LiLaS2 (R3m)

LiLaS2 was modelled from CsLaS2 (R3m) by replacing Cs by Li.

Method
We optimised the atoms and lattice with plane-wave r2SCAN in VASP, keeping the symmetry. We then ran the hybrid HSE06 (Quantum ESPRESSO) and LDA+SOC (GPAW) on the result. For comparison we relaxed it with PBEsol (VASP).

Computing times, on virtual CPUs of a shared Intel Xeon server
Method | k-points | One run
r2SCAN (VASP) | 9×9×9 | not given
PBEsol (VASP) | 9×9×9 | not given
LDA+SOC (GPAW) | 9×9×9 | 3.1 min on 2 CPUs
rSCAN (VASP) | 9×9×9 | not given
TASK (GPAW) | 9×9×9 | 9.2 min on 2 CPUs
r2SCANh (VASP) | 5×5×5 | not given
HSE06 (Quantum ESPRESSO) | 5×5×5 | not given
HSE06+BSE (VASP) | 8×8×8 | not given
One run is the wall time to compute the 4-atom cell from scratch, at fixed geometry with those k-points, plus any analysis of its bands, orbitals and charges, which differs between methods. The time of a method with +BSE in its name includes its semilocal bands and screening, but not the run whose gap it borrows.

A machine-learned potential finds that this structure, once disturbed, distorts and gains at least 79 meV per atom. The HSE06 k-mesh misses a band edge, which was reached by a step of 0.12 eV along the r2SCAN bands. The formation energy's elemental references include the S8 molecule.

Structure
The crystal is trigonal (R3m). Its primitive cell in JSON:
{"lattice_angstrom": [[-4.1172, 0.0, 0.0], [2.0586, -3.5656, 0.0], [2.0586, 1.1885, 6.7772]], "species": ["S", "S", "Li", "La"], "fractional": [[0.8229, 0.4115, 0.2344], [0.4767, 0.2383, 0.715], [0.0275, 0.0138, 0.0413], [0.6577, 0.8288, 0.4865]]}

Li has 3 S at 2.71 Å; La has 6 S at 2.84 to 2.93 Å.

Properties
Band gap (eV): r2SCAN gives 2.68, HSE06 gives 3.05, PBEsol gives 2.07, LDA+SOC gives 2.16
Formation energy (eV/atom): r2SCAN gives −2.018, PBEsol gives −1.768
Volume per atom (Å³): r2SCAN gives 24.87, PBEsol gives 23.69
Harmonic-mean electron mass (m_e): PBEsol gives 0.925
Harmonic-mean hole mass (m_e): r2SCAN gives 0.87, PBEsol gives 0.77, LDA+SOC gives 0.85
Highest TO phonon at Γ (cm⁻¹): PBEsol gives 291

In r2SCAN the gap is indirect; the valence edge is mainly S p; the conduction edge is mainly La d.

Stability
At 0 K, PBEsol finds it unstable against strain.